Relaxed structures: HfZr2TiN4

The amount of W in strained HfZr2TiN4 was varied, by putting it in place of one Zr atom (site 2 of 2) in cells of 32 and 16 atoms. In each cell the atoms and the lattice normal to the strained plane relaxed.

HfZr2TiN4 (P2/m), under +1.2% of biaxial strain in the (001) plane ({0001} on the underlying hexagonal axes), relaxed in PBEsol (VASP):
{"group": "P2/m", "cell": {"a": 5.436, "b": 3.195, "c": 5.515, "beta": 109.92}, "sites": [["Hf", "1g", 0.5, 0, 0.5], ["N", "2m", 0.2627, 0, 0.7574], ["N", "2n", 0.2606, 0.5, 0.2503], ["Ti", "1e", 0.5, 0.5, 0], ["Zr", "1a", 0, 0, 0], ["Zr", "1f", 0, 0.5, 0.5]]}

W substituting for Zr (site 2 of 2) in HfZr2TiN4 (P2/m), under +1.2% of biaxial strain in the (001) plane ({0001} on the underlying hexagonal axes), 12.5% W, relaxed in PBEsol (VASP):
{"group": "C2/m", "cell": {"a": 12.538, "b": 6.39, "c": 8.945, "beta": 91.21}, "sites": [["Hf", "8j", 0.1243, 0.2525, 0.7475], ["N", "4i", 0.0025, 0, 0.7546], ["N", "4i", 0.0027, 0.5, 0.7533], ["N", "4i", 0.2463, 0, 0.7429], ["N", "4i", 0.248, 0.5, 0.7432], ["N", "8j", 0.12, 0.2479, 0.9971], ["N", "8j", 0.1287, 0.2502, 0.5021], ["Ti", "2a", 0, 0, 0], ["Ti", "2b", 0, 0.5, 0], ["Ti", "4i", 0.2379, 0.5, 0.4992], ["W", "2d", 0, 0.5, 0.5], ["Zr", "2c", 0, 0, 0.5], ["Zr", "4i", 0.2482, 0.5, 0.0008], ["Zr", "8j", 0.1246, 0.2527, 0.2517]]}

W substituting for Zr (site 2 of 2) in HfZr2TiN4 (P2/m), under +1.2% of biaxial strain in the (001) plane ({0001} on the underlying hexagonal axes), 25% W, relaxed in PBEsol (VASP):
16
Lattice="-3.6778 0 -5.0524 1.8375 3.1948 -5.0482 1.8375 -3.1948 -5.0481" pbc="T T T"
Hf 1.812 0.002 -12.609
N -0.013 -0.053 -11.379
Zr 3.656 0.001 -10.09
Zr 0.905 1.601 -10.082
N -0.929 -1.594 -8.793
N 1.846 0.027 -8.752
N -0.96 1.601 -8.78
Ti 2.684 -1.594 -7.645
Hf -0.026 0.005 -7.561
Ti 2.702 1.601 -7.593
N 0.918 -1.594 -6.359
N 0.917 1.601 -6.351
N -1.85 0.06 -6.331
Zr 1.818 0.006 -5.042
W -0.833 1.601 -4.957
N 0.009 -0.02 -3.704
